Cu2Co3Ni3 (R-3m)

Cu2Co3Ni3 was built from Fe2Co3Ni3 (R-3m; itself made from Ni3Fe by substitution) by replacing Fe by Cu.

How was it computed?
The geometry is from PBE (Quantum ESPRESSO, 45 Ry cutoff) under symmetry constraints. Values from the machine-learned potential PET-OMat-S follow a separate relaxation.

Computing times, on virtual CPUs of a shared server
Method | k-points | One run
PBE (Quantum ESPRESSO) | 11×11×11 | 5 min on 16 CPUs
PET-OMat-S | n/a | under 1 s on 1 CPU
One run is the wall time to compute the 8-atom cell from scratch, at fixed geometry with those k-points, plus any analysis of its bands, orbitals and charges, which differs between methods.

A machine-learned potential finds that this structure, once disturbed, distorts and gains at least 63 meV per atom. The density of states is a broadened average over interpolated bands, and can be 20% or more from the value at the Fermi level itself. The spins were started parallel, and another order may lie lower.

What does the calculation predict?
Formation energy (eV/atom): PBE gives 0.161, PET-OMat-S gives 0.152
Spin moment per atom (μB): PBE gives 0.86
Volume per atom (Å³): PBE gives 11.23, PET-OMat-S gives 11.13
Density of states at E_F (states/eV per atom): PBE gives 1.35

It has no band gap in PBE, and the states at the Fermi level are mainly Co d and Ni d.

What is known of its stability?
At 0 K, PET-OMat-S finds it unstable against strain. In PBE it is unstable against its elements.

Where are the atoms?
The crystal is trigonal (R-3m). Its primitive cell in fractional coordinates:
a, b, c = 3.994, 3.994, 6.899 Å; α, β, γ = 106.83°, 90°, 120°
Cu 0.7487 0.4974 0.2462
Cu 0.2513 0.5026 0.7538
Co 0 0 0
Co 0.1256 0.2512 0.3768
Co 0.8744 0.7488 0.6232
Ni 0.6244 0.2489 0.8733
Ni 0.3756 0.7511 0.1267
Ni 0.5 0 0.5